Computed properties of Cs2Na3H5 (C2/m)

Cs2Na3H5 was modelled from K2Na3H5 (C2/m) by replacing K by Cs.

Method
We optimised the atoms and lattice with plane-wave r2SCAN in our DFT code, keeping the symmetry. We then ran G0W0@r2SCAN (VASP) on the result. For comparison we relaxed it with PBEsol (our DFT code).

Computing times, on virtual CPUs of a shared AMD EPYC server
Method | k-points | One run
r2SCAN (our DFT code) | 7×7×7 | 86 s on 1 CPU
PBEsol (our DFT code) | 7×7×7 | 47 s on 1 CPU
r2SCAN+SOC (our DFT code) | 7×7×7 | 86 s on 2 CPUs
DD-RSH-CAM (our DFT code) | 4×4×4 | 49 s on 2 CPUs
HSE06 (our DFT code) | 5×5×5 | 54 s on 2 CPUs
G0W0@r2SCAN (VASP) | 4×4×4 | not given
One run is the wall time to compute the 10-atom cell from scratch, at fixed geometry with those k-points, plus any analysis of its bands, orbitals and charges, which differs between methods. One run of DD-RSH-CAM (our DFT code) leaves out the run for its permittivity. Semilocal runs correct the energies, forces and stresses of HSE06 (our DFT code) for a coarse k-mesh, and a single run's time leaves them out.

The G0W0@r2SCAN gap is rough, as its basis and k-mesh aren't fully converged.

Structure
The crystal is monoclinic (C2/m). Its primitive cell in fractional coordinates:
a, b, c = 3.958, 6.953, 8.181 Å; α, β, γ = 76.22°, 104°, 106.53°
H 0.5 0.5 0.5
H 0.8245 0.975 0.674
H 0.1755 0.025 0.326
H 0.5707 0.2326 0.9088
H 0.4293 0.7674 0.0912
Na 0 0 0
Na 0.6098 0.852 0.3676
Na 0.3902 0.148 0.6324
Cs 0.8248 0.4128 0.2367
Cs 0.1752 0.5872 0.7633

Cs has 7 H at 3.01 to 3.23 Å.

Properties
Property | Method and value
Band gap (eV) | r2SCAN gives 3.35, G0W0@r2SCAN gives 5.14, PBEsol gives 2.69
Formation energy (eV/atom) | r2SCAN gives −0.245, PBEsol gives −0.186
Volume per atom (Å³) | r2SCAN gives 20.59, PBEsol gives 19.88
Mean static permittivity | r2SCAN gives 12.4, PBEsol gives 11.5
Bulk modulus (GPa) | PBEsol gives 16
Long-wavelength refractive index | r2SCAN gives 1.74, PBEsol gives 1.86

In r2SCAN the gap is nearly direct; the valence edge is mainly H s. BEEF-vdW in the program VASP has no result, as it relaxes the crystal to another structure.

Stability
At 0 K, r2SCAN finds no imaginary vibration at the zone centre.